Relaxed structures: CaTiO3

In CaTiO3, every Ca atom was replaced by Mg, Zn or Cd. Each began in the structure of CaTiO3, and the atoms and the lattice relaxed within its symmetry.

CaTiO3 (Pnma), relaxed in mBEEF (VASP):
{"group": "Pnma", "cell": {"a": 5.466, "b": 7.662, "c": 5.397}, "sites": [["Ca", "4c", 0.0388, 0.25, 0.4927], ["O", "4c", 0.0158, 0.75, 0.0688], ["O", "8d", 0.2125, 0.536, 0.7122], ["Ti", "4a", 0, 0, 0]]}

CaTiO3 (Pnma), relaxed in r2SCAN+SOC (our DFT code):
{"group": "Pnma", "cell": {"a": 5.451, "b": 7.624, "c": 5.362}, "sites": [["Ca", "4c", 0.042, 0.25, 0.4913], ["O", "4c", 0.019, 0.75, 0.0768], ["O", "8d", 0.21, 0.5403, 0.7094], ["Ti", "4a", 0, 0, 0]]}

MgTiO3 (Pnma), unstable to distortion according to a learned potential, relaxed in mBEEF (VASP):
{"group": "Pnma", "cell": {"a": 5.261, "b": 7.408, "c": 5.036}, "sites": [["Mg", "4c", 0.0577, 0.25, 0.4878], ["O", "4c", 0.0576, 0.75, 0.126], ["O", "8d", 0.1885, 0.5666, 0.6838], ["Ti", "4a", 0, 0, 0]]}

MgTiO3 (Pnma), unstable to distortion according to a learned potential, relaxed in r2SCAN+SOC (our DFT code):
{"group": "Pnma", "cell": {"a": 5.273, "b": 7.402, "c": 5.039}, "sites": [["Mg", "4c", 0.0586, 0.25, 0.4873], ["O", "4c", 0.0563, 0.75, 0.1257], ["O", "8d", 0.1888, 0.5664, 0.6838], ["Ti", "4a", 0, 0, 0]]}

ZnTiO3 (Pnma), unstable to distortion according to a learned potential, relaxed in HSE06 (our DFT code):
{"group": "Pnma", "cell": {"a": 5.196, "b": 7.475, "c": 5.086}, "sites": [["O", "4c", 0.0611, 0.75, 0.1147], ["O", "8d", 0.1836, 0.5615, 0.6787], ["Ti", "4a", 0, 0, 0], ["Zn", "4c", 0.0357, 0.25, 0.5006]]}

ZnTiO3 (Pnma), unstable to distortion according to a learned potential, relaxed in r2SCAN+SOC (our DFT code):
{"group": "Pnma", "cell": {"a": 5.197, "b": 7.491, "c": 5.091}, "sites": [["O", "4c", 0.0643, 0.75, 0.1164], ["O", "8d", 0.1815, 0.5628, 0.6764], ["Ti", "4a", 0, 0, 0], ["Zn", "4c", 0.037, 0.25, 0.5014]]}

CdTiO3 (Pnma), relaxed in HSE06 (our DFT code):
{"group": "Pnma", "cell": {"a": 5.411, "b": 7.607, "c": 5.296}, "sites": [["Cd", "4c", 0.0379, 0.25, 0.4913], ["O", "4c", 0.0281, 0.75, 0.09], ["O", "8d", 0.2049, 0.5471, 0.7023], ["Ti", "4a", 0, 0, 0]]}

CdTiO3 (Pnma), relaxed in r2SCAN (our DFT code):
{"group": "Pnma", "cell": {"a": 5.426, "b": 7.623, "c": 5.307}, "sites": [["Cd", "4c", 0.0405, 0.25, 0.4908], ["O", "4c", 0.0287, 0.75, 0.0912], ["O", "8d", 0.2035, 0.5477, 0.7008], ["Ti", "4a", 0, 0, 0]]}

CdTiO3 (Pnma), relaxed in mBEEF (VASP):
{"group": "Pnma", "cell": {"a": 5.444, "b": 7.655, "c": 5.331}, "sites": [["Cd", "4c", 0.038, 0.25, 0.4913], ["O", "4c", 0.0272, 0.75, 0.089], ["O", "8d", 0.2053, 0.5464, 0.7028], ["Ti", "4a", 0, 0, 0]]}

CdTiO3 (Pnma), relaxed in r2SCAN+SOC (our DFT code):
{"group": "Pnma", "cell": {"a": 5.426, "b": 7.623, "c": 5.307}, "sites": [["Cd", "4c", 0.0405, 0.25, 0.4907], ["O", "4c", 0.0287, 0.75, 0.0913], ["O", "8d", 0.2035, 0.5477, 0.7008], ["Ti", "4a", 0, 0, 0]]}
